Crystal record: YCoGe5 (P4/mmm)

This crystal was derived from YCoGa5 (P4/mmm) by replacing Ga by Ge.

How was it computed?
VASP relaxed the cell in PBE, with PBE PAW potentials (Co, Ge_d, Y_sv), a 500 eV cutoff, Gaussian smearing of 0.1 eV. A copy was also relaxed with the machine-learned potential PET-OMat-S.

Computing times, on virtual CPUs of a shared server
Method | k-points | One run
PBE (VASP) | 9×9×6 | 3.3 min on 1 CPU
r2SCAN (VASP) | 9×9×6 | 5.5 min on 4 CPUs
PET-OMat-S | n/a | under 1 s on 1 CPU
One run is the wall time to compute the 7-atom cell from scratch, at fixed geometry with those k-points, plus any analysis of its bands, orbitals and charges, which differs between methods.

A machine-learned potential finds that this structure, once disturbed, distorts and gains at least 43 meV per atom. The density of states is a broadened average over interpolated bands, and can be 20% or more from the value at the Fermi level itself. The properties listed below are for a state with no moment on Co.

Where are the atoms?
The crystal is tetragonal (P4/mmm). Its primitive cell in extended XYZ format, in Å:
7
Lattice="4.2409 0 0 0 4.2409 0 0 0 7.0493" pbc="T T T"
Co 0 0 3.525
Ge 0 2.12 2.2
Ge 0 2.12 4.85
Ge 2.12 0 2.2
Ge 2.12 0 4.85
Ge 2.12 2.12 0
Y 0 0 0

What does the calculation predict?
Method | Formation energy (eV/atom) | Volume per atom (Å³) | Bulk modulus (GPa) | Density of states at E_F (states/eV per atom)
PBE | −0.240 | 18.11 | n/a | 0.59
PET-OMat-S | −0.244 | 18.04 | 82 | n/a

It has no band gap in PBE, and the states at the Fermi level are mainly Co d and Ge p.

What is known of its stability?
At 0 K, PET-OMat-S finds it unstable, with imaginary vibration at the zone centre (down to 61i cm⁻¹).